Crystal record: Hf4Ta2CN5 (P-3m1)

This crystal was modelled from Hf4Nb2CN5 (P-3m1; itself made from HfN by substitution) by replacing Nb by Ta.

The geometry is from r2SCAN (VASP, 520 eV cutoff) under symmetry constraints. Values from the machine-learned potential PET-OMAD-S follow a separate relaxation.

Computing times, on virtual CPUs of a shared server
Method | k-points | One run
r2SCAN (VASP) | 11×11×2 | not given
r2SCAN (GPAW) | 11×11×2 | 4.5 min on 8 CPUs
TPSS (Quantum ESPRESSO) | 11×11×2 | not given
PET-OMAD-S | n/a | under 1 s on 1 CPU
One run is the wall time to compute the 12-atom cell from scratch, at fixed geometry with those k-points, plus any analysis of its bands, orbitals and charges, which differs between methods.

The formation energy's elemental references include diamond-cubic C. The density of states is a broadened average over interpolated bands, and can be 20% or more from the value at the Fermi level itself.

Trigonal, P-3m1 (No. 164), with a = 3.093 Å, c = 16.412 Å
C 1a (0, 0, 0)
N 2c (0, 0, 0.1722), 2c (0, 0, 0.3328), 1b (0, 0, 1/2)
Ta 2d (1/3, 2/3, 0.2509)
Hf 2d (2/3, 1/3, 0.0807), 2d (2/3, 1/3, 0.4191)

Formation energy (eV/atom): r2SCAN gives −1.559, PET-OMAD-S gives −1.536
Volume per atom (Å³): r2SCAN gives 11.33, PET-OMAD-S gives 11.16
Bulk modulus (GPa): PET-OMAD-S gives 261
Density of states within 0.4 eV of E_F (states/eV per atom): r2SCAN gives 0.22

It has no band gap in r2SCAN, and the states at the Fermi level are mainly Hf d and Ta d. All-electron RPBE in the program Elk has no result, as it failed a test of convergence.

At 0 K, PET-OMAD-S finds no imaginary vibration in a supercell of 48 atoms.